Relaxed structures: MoSn2S2Se4

In MoSn2S2Se4 at 3 GPa, every Mo atom was replaced by Ti or W. Each began in the structure of MoSn2S2Se4, and the atoms and the lattice relaxed at 3 GPa within its symmetry.

MoSn2S2Se4 (P3m1), at 3 GPa, relaxed in LDA (Quantum ESPRESSO):
{"group": "P3m1", "cell": {"a": 3.555, "c": 16.736}, "sites": [["Mo", "1a", 0, 0, 0.0037], ["S", "1c", "2/3", "1/3", 0.2349], ["S", "1c", "2/3", "1/3", 0.5763], ["Se", "1b", "1/3", "2/3", 0.0943], ["Se", "1b", "1/3", "2/3", 0.4228], ["Se", "1b", "1/3", "2/3", 0.7644], ["Se", "1c", "2/3", "1/3", 0.9129], ["Sn", "1a", 0, 0, 0.3246], ["Sn", "1a", 0, 0, 0.6659]]}

TiSn2S2Se4 (P3m1), at 3 GPa, relaxed in r2SCAN+rVV10 (VASP):
{"group": "P3m1", "cell": {"a": 3.648, "c": 17.333}, "sites": [["S", "1c", "2/3", "1/3", 0.2428], ["S", "1c", "2/3", "1/3", 0.5794], ["Se", "1b", "1/3", "2/3", 0.0874], ["Se", "1b", "1/3", "2/3", 0.4205], ["Se", "1b", "1/3", "2/3", 0.7572], ["Se", "1c", "2/3", "1/3", 0.9183], ["Sn", "1a", 0, 0, 0.3274], ["Sn", "1a", 0, 0, 0.664], ["Ti", "1a", 0, 0, 0.0031]]}

TiSn2S2Se4 (P3m1), at 3 GPa, relaxed in rev-vdW-DF2 (VASP):
{"group": "P3m1", "cell": {"a": 3.658, "c": 17.067}, "sites": [["S", "1c", "2/3", "1/3", 0.2394], ["S", "1c", "2/3", "1/3", 0.5768], ["Se", "1b", "1/3", "2/3", 0.0893], ["Se", "1b", "1/3", "2/3", 0.423], ["Se", "1b", "1/3", "2/3", 0.7607], ["Se", "1c", "2/3", "1/3", 0.9165], ["Sn", "1a", 0, 0, 0.3268], ["Sn", "1a", 0, 0, 0.6643], ["Ti", "1a", 0, 0, 0.0031]]}

TiSn2S2Se4 (P3m1), at 3 GPa, relaxed in LDA (Quantum ESPRESSO):
{"group": "P3m1", "cell": {"a": 3.601, "c": 16.6}, "sites": [["S", "1c", "2/3", "1/3", 0.2371], ["S", "1c", "2/3", "1/3", 0.5755], ["Se", "1b", "1/3", "2/3", 0.0906], ["Se", "1b", "1/3", "2/3", 0.4241], ["Se", "1b", "1/3", "2/3", 0.7629], ["Se", "1c", "2/3", "1/3", 0.9155], ["Sn", "1a", 0, 0, 0.3262], ["Sn", "1a", 0, 0, 0.6648], ["Ti", "1a", 0, 0, 0.0032]]}

WSn2S2Se4 (P3m1), at 3 GPa, relaxed in r2SCAN+rVV10 (VASP):
{"group": "P3m1", "cell": {"a": 3.598, "c": 17.474}, "sites": [["S", "1c", "2/3", "1/3", 0.2414], ["S", "1c", "2/3", "1/3", 0.5797], ["Se", "1b", "1/3", "2/3", 0.0902], ["Se", "1b", "1/3", "2/3", 0.4199], ["Se", "1b", "1/3", "2/3", 0.7582], ["Se", "1c", "2/3", "1/3", 0.9162], ["Sn", "1a", 0, 0, 0.3265], ["Sn", "1a", 0, 0, 0.6646], ["W", "1a", 0, 0, 0.0033]]}

WSn2S2Se4 (P3m1), at 3 GPa, relaxed in rev-vdW-DF2 (VASP):
{"group": "P3m1", "cell": {"a": 3.607, "c": 17.299}, "sites": [["S", "1c", "2/3", "1/3", 0.2387], ["S", "1c", "2/3", "1/3", 0.5772], ["Se", "1b", "1/3", "2/3", 0.0923], ["Se", "1b", "1/3", "2/3", 0.4222], ["Se", "1b", "1/3", "2/3", 0.7609], ["Se", "1c", "2/3", "1/3", 0.9146], ["Sn", "1a", 0, 0, 0.3263], ["Sn", "1a", 0, 0, 0.6644], ["W", "1a", 0, 0, 0.0035]]}

WSn2S2Se4 (P3m1), at 3 GPa, relaxed in LDA (Quantum ESPRESSO):
{"group": "P3m1", "cell": {"a": 3.554, "c": 16.855}, "sites": [["S", "1c", "2/3", "1/3", 0.2367], ["S", "1c", "2/3", "1/3", 0.5758], ["Se", "1b", "1/3", "2/3", 0.094], ["Se", "1b", "1/3", "2/3", 0.4232], ["Se", "1b", "1/3", "2/3", 0.7625], ["Se", "1c", "2/3", "1/3", 0.9136], ["Sn", "1a", 0, 0, 0.3258], ["Sn", "1a", 0, 0, 0.6646], ["W", "1a", 0, 0, 0.0039]]}
